Relaxed structures: SrMnZnP

In SrMnZnP, every Zn atom was replaced by Ag, Cd or In. Each began in the structure of SrMnZnP, and the atoms and the lattice relaxed within its symmetry.

SrMnZnP (P4/nmm), spin-polarized, unstable to distortion according to a learned potential, relaxed in HSE06 (doubtful):
{"group": "P4/nmm", "origin": 2, "cell": {"a": 4.018, "c": 11.852}, "sites": [["Mn", "2a", 0.25, 0.75, 0], ["P", "2c", 0.25, 0.25, 0.1326], ["Sr", "2c", 0.25, 0.25, 0.7502], ["Zn", "2b", 0.25, 0.75, 0.5]]}

SrMnAgP (P4/nmm), spin-polarized, unstable to distortion according to a learned potential, relaxed in PBEsol:
{"group": "P4/nmm", "origin": 2, "cell": {"a": 3.757, "c": 11.194}, "sites": [["Ag", "2b", 0.25, 0.75, 0.5], ["Mn", "2a", 0.25, 0.75, 0], ["P", "2c", 0.25, 0.25, 0.1146], ["Sr", "2c", 0.25, 0.25, 0.747]]}

SrMnAgP (P4/nmm), spin-polarized, unstable to distortion according to a learned potential, relaxed in HSE06 (doubtful):
{"group": "P4/nmm", "origin": 2, "cell": {"a": 4.04, "c": 11.406}, "sites": [["Ag", "2b", 0.25, 0.75, 0.5], ["Mn", "2a", 0.25, 0.75, 0], ["P", "2c", 0.25, 0.25, 0.1374], ["Sr", "2c", 0.25, 0.25, 0.7437]]}

SrMnCdP (P4/nmm), spin-polarized, unstable to distortion according to a learned potential, relaxed in PBEsol:
{"group": "P4/nmm", "origin": 2, "cell": {"a": 3.828, "c": 11.636}, "sites": [["Cd", "2b", 0.25, 0.75, 0.5], ["Mn", "2a", 0.25, 0.75, 0], ["P", "2c", 0.25, 0.25, 0.1065], ["Sr", "2c", 0.25, 0.25, 0.7651]]}

SrMnCdP (P4/nmm), spin-polarized, unstable to distortion according to a learned potential, relaxed in HSE06:
{"group": "P4/nmm", "origin": 2, "cell": {"a": 4.106, "c": 12.067}, "sites": [["Cd", "2b", 0.25, 0.75, 0.5], ["Mn", "2a", 0.25, 0.75, 0], ["P", "2c", 0.25, 0.25, 0.1279], ["Sr", "2c", 0.25, 0.25, 0.759]]}

SrMnInP (P4/nmm), spin-polarized, unstable to distortion according to a learned potential, relaxed in PBEsol:
{"group": "P4/nmm", "origin": 2, "cell": {"a": 3.971, "c": 11.181}, "sites": [["In", "2b", 0.25, 0.75, 0.5], ["Mn", "2a", 0.25, 0.75, 0], ["P", "2c", 0.25, 0.25, 0.0947], ["Sr", "2c", 0.25, 0.25, 0.7705]]}

SrMnInP (P4/nmm), spin-polarized, unstable to distortion according to a learned potential, relaxed in HSE06:
{"group": "P4/nmm", "origin": 2, "cell": {"a": 4.151, "c": 11.963}, "sites": [["In", "2b", 0.25, 0.75, 0.5], ["Mn", "2a", 0.25, 0.75, 0], ["P", "2c", 0.25, 0.25, 0.127], ["Sr", "2c", 0.25, 0.25, 0.757]]}

SrMnCdP (P4/nmm), held on the lattice of SrMnZnP, spin-polarized, relaxed in r2SCAN:
{"group": "P4/nmm", "origin": 2, "cell": {"a": 3.731, "c": 11.758}, "sites": [["Cd", "2b", 0.25, 0.75, 0.5], ["Mn", "2a", 0.25, 0.75, 0], ["P", "2c", 0.25, 0.25, 0.1162], ["Sr", "2c", 0.25, 0.25, 0.7595]]}

SrMnCdP (P4/nmm), held on the lattice of SrMnZnP, spin-polarized, relaxed in PBEsol:
{"group": "P4/nmm", "origin": 2, "cell": {"a": 3.68, "c": 11.573}, "sites": [["Cd", "2b", 0.25, 0.75, 0.5], ["Mn", "2a", 0.25, 0.75, 0], ["P", "2c", 0.25, 0.25, 0.113], ["Sr", "2c", 0.25, 0.25, 0.7594]]}

SrMnCdP (P4/nmm), held on the lattice of SrMnZnP, spin-polarized, relaxed in HSE06 (doubtful):
{"group": "P4/nmm", "origin": 2, "cell": {"a": 4.017, "c": 11.848}, "sites": [["Cd", "2b", 0.25, 0.75, 0.5], ["Mn", "2a", 0.25, 0.75, 0], ["P", "2c", 0.25, 0.25, 0.1318], ["Sr", "2c", 0.25, 0.25, 0.7569]]}
